Relaxed structures: Cd2Zn2Se3Te

Films of Cd2Zn2Se3Te with (010) faces were cut to different thicknesses. Each has the bulk's composition, and bare surfaces. Indices refer to the conventional cell of the ordered crystal (Cm). The in-plane lattice was held at the bulk's, and all atoms relaxed.

The (010) surface of Cd2Zn2Se3Te (Cm), 4.2 Å film, relaxed in PBEsol (Quantum ESPRESSO):
16
Lattice="13.8126 -0.0022 0 -0.1289 7.3135 0 0 0 15.099" pbc="T T F"
Te 2.603 1.068 5.735
Se 12.6 6.036 6.154
Se 5.859 6.257 6.647
Se 9.227 1.225 6.737
Cd 0.095 0.912 6.849
Zn 3.498 6.404 7.037
Zn 6.991 0.926 7.544
Cd 10.409 6.419 7.454
Cd 3.567 2.764 7.645
Zn 0.02 4.584 7.555
Zn 10.468 2.746 8.062
Cd 6.937 4.567 8.25
Se 2.257 4.883 8.362
Se 12.83 2.599 8.452
Se 5.758 2.38 8.945
Te 9.445 4.724 9.364

The (010) surface of Cd2Zn2Se3Te (Cm), 6.3 Å film, relaxed in PBEsol (Quantum ESPRESSO):
24
Lattice="13.8126 -0.0022 0 -0.1289 7.3135 0 0 0 17.198" pbc="T T F"
Te 2.642 1.485 6.097
Se 12.947 5.839 6.415
Se 5.762 6.104 6.375
Se 9.344 1.255 6.461
Cd 10.484 6.379 6.849
Cd 0.107 0.91 6.92
Zn 7.08 0.746 7.025
Zn 3.515 6.607 6.995
Zn 10.162 2.125 8.599
Se 6.003 2.27 8.599
Se 12.682 2.512 8.599
Cd 3.301 2.55 8.599
Te 9.286 4.615 8.599
Cd 6.504 4.91 8.599
Zn 13.561 4.97 8.599
Se 2.394 5.132 8.599
Zn 7.08 0.746 10.173
Zn 3.515 6.607 10.203
Cd 0.107 0.91 10.278
Cd 10.484 6.379 10.349
Se 9.344 1.255 10.737
Se 12.947 5.839 10.783
Se 5.762 6.104 10.823
Te 2.642 1.485 11.101

The (010) surface of Cd2Zn2Se3Te (Cm), 8.4 Å film, relaxed in PBEsol (Quantum ESPRESSO):
32
Lattice="13.8126 -0.0022 0 -0.1289 7.3135 0 0 0 19.297" pbc="T T F"
Te 2.662 1.288 5.876
Se 12.938 5.884 6.365
Se 5.8 6.161 6.46
Se 9.337 1.313 6.564
Cd 0.181 0.907 6.957
Cd 10.548 6.49 7.011
Zn 3.515 6.536 7.054
Zn 7.113 0.767 7.218
Cd 3.398 2.499 8.254
Se 12.705 2.536 8.522
Zn 13.627 4.896 8.457
Se 2.399 4.967 8.544
Zn 10.204 2.278 8.606
Cd 6.578 4.905 8.593
Se 6.024 2.305 8.735
Te 9.348 4.758 8.771
Te 2.506 1.102 10.526
Se 12.866 5.96 10.562
Cd 13.549 1.247 10.704
Zn 3.233 5.936 10.691
Zn 6.785 1.24 10.84
Se 9.37 1.309 10.753
Se 5.734 6.194 10.775
Cd 10.24 6.155 11.043
Zn 0.142 4.425 12.079
Zn 10.485 2.878 12.243
Cd 3.707 2.834 12.286
Cd 7.022 4.563 12.34
Se 2.366 4.971 12.733
Se 12.77 2.503 12.837
Se 6.096 2.228 12.932
Te 9.504 4.944 13.421

The (010) surface of Cd2Zn2Se3Te (Cm), 10.5 Å film, relaxed in PBEsol (Quantum ESPRESSO):
40
Lattice="13.8126 -0.0022 0 -0.1289 7.3135 0 0 0 21.396" pbc="T T F"
Te 2.689 1.381 5.978
Se 5.766 6.131 6.412
Se 9.357 1.274 6.523
Se 13.054 5.896 6.46
Cd 10.616 6.478 6.871
Cd 0.215 0.951 7.035
Zn 7.123 0.716 7.142
Zn 3.52 6.583 7.085
Cd 3.414 2.553 8.383
Te 9.337 4.673 8.481
Zn 10.209 2.216 8.6
Se 12.699 2.57 8.57
Cd 6.573 4.882 8.553
Zn 13.671 4.925 8.59
Se 2.42 5.034 8.623
Se 6.054 2.278 8.662
Zn 6.839 1.168 10.698
Se 9.377 1.195 10.698
Te 2.516 1.252 10.698
Cd 13.543 1.259 10.698
Cd 10.247 6.045 10.698
Se 12.901 5.96 10.698
Zn 3.258 6.081 10.698
Se 5.733 6.179 10.698
Se 6.054 2.278 12.734
Zn 10.209 2.216 12.796
Se 12.699 2.57 12.826
Cd 6.573 4.882 12.843
Zn 13.671 4.925 12.806
Se 2.42 5.034 12.773
Te 9.337 4.673 12.915
Cd 3.414 2.553 13.013
Zn 7.123 0.716 14.254
Zn 3.52 6.583 14.311
Cd 0.215 0.951 14.361
Cd 10.616 6.478 14.525
Se 9.357 1.274 14.873
Se 13.054 5.896 14.936
Se 5.766 6.131 14.984
Te 2.689 1.381 15.418
